Relaxed structures: NbN

Films of NbN with (11-20) faces were cut to different thicknesses. Each has the bulk's composition, and bare surfaces. The in-plane lattice was held at the bulk's, and all atoms relaxed.

The (11-20) surface of NbN (P-6m2), 10.4 Å film, relaxed in PBE (Quantum ESPRESSO):
14
Lattice="2.8814 0 0 0 5.1273 0 0 0 21.8791" pbc="T T F"
Nb 1.441 4.381 6.595
N 0 0.722 6.663
Nb 1.441 1.706 7.957
N 0 3.406 7.965
N 0 0.871 9.47
Nb 1.441 4.281 9.46
Nb 1.441 1.727 10.94
N 0 3.429 10.94
N 0 0.871 12.409
Nb 1.441 4.281 12.42
Nb 1.441 1.706 13.922
N 0 3.406 13.914
N 0 0.722 15.216
Nb 1.441 4.381 15.284
